Computed properties of SnGe8Si3 (Pmm2)

The starting structure is that of Ge (Fd-3m), with 1/12 of the Ge replaced by Sn and 1/4 of the Ge replaced by Si in one ordered arrangement.

How was it computed?
r2SCAN: meta-GGA DFT (our DFT code), gave the structure
HSE06: hybrid DFT (our DFT code), relaxed for itself
PBEsol: plane-wave DFT (our DFT code), relaxed for itself

Computing times, on virtual CPUs of a shared AMD EPYC server
Method | k-points | One run
r2SCAN (our DFT code) | 8×8×2 | 2.8 min on 1 CPU
PBEsol (our DFT code) | 8×8×2 | 1.7 min on 1 CPU
r2SCAN+SOC (our DFT code) | 8×8×2 | 3.8 min on 4 CPUs
v2-sregTM (VASP) | 8×8×2 | not given
HSE06 (our DFT code) | 8×8×2 | 88 s on 8 CPUs
HSEsol (our DFT code) | 8×8×2 | 92 s on 8 CPUs
One run is the wall time to compute the 12-atom cell from scratch, at fixed geometry with those k-points, plus any analysis of its bands, orbitals and charges, which differs between methods.

Where are the atoms?
data_SnGe8Si3
_symmetry_space_group_name_H-M 'Pmm2'
_symmetry_Int_Tables_number 25
_cell_length_a 4.014
_cell_length_b 4.017
_cell_length_c 17.09
_cell_angle_alpha 90
_cell_angle_beta 90
_cell_angle_gamma 90
loop_
_atom_site_label
_atom_site_fract_x
_atom_site_fract_y
_atom_site_fract_z
Si1 0.5 0 0.7484
Si2 0 0 0.672
Si3 0.5 0 0.0739
Ge1 0 0 0.9944
Ge2 0 0.5 0.9113
Ge3 0.5 0.5 0.8281
Ge4 0 0.5 0.5922
Ge5 0.5 0.5 0.509
Ge6 0.5 0 0.4261
Ge7 0 0 0.3437
Ge8 0.5 0.5 0.1525
Sn1 0 0.5 0.2484

What is known of its stability?
At 0 K, r2SCAN finds no imaginary vibration at the zone centre. In r2SCAN it is unstable against its elements.

What does the calculation predict?
Property | r2SCAN | HSE06 | PBEsol
Band gap (eV) | 0.35 | 0.67 | 0.07
Formation energy (eV/atom) | 0.036 | 0.040 | 0.034
Volume per atom (Å³) | 22.96 | 23.03 | 22.89
Harmonic-mean electron mass (m_e) | 0.281 | 0.273 | n/a
Harmonic-mean hole mass (m_e) | 0.10 | 0.12 | n/a
Highest TO phonon at Γ (cm⁻¹) | 458 | n/a | 450

In r2SCAN the gap is nearly direct; the conduction edge is mainly Si p and Ge s.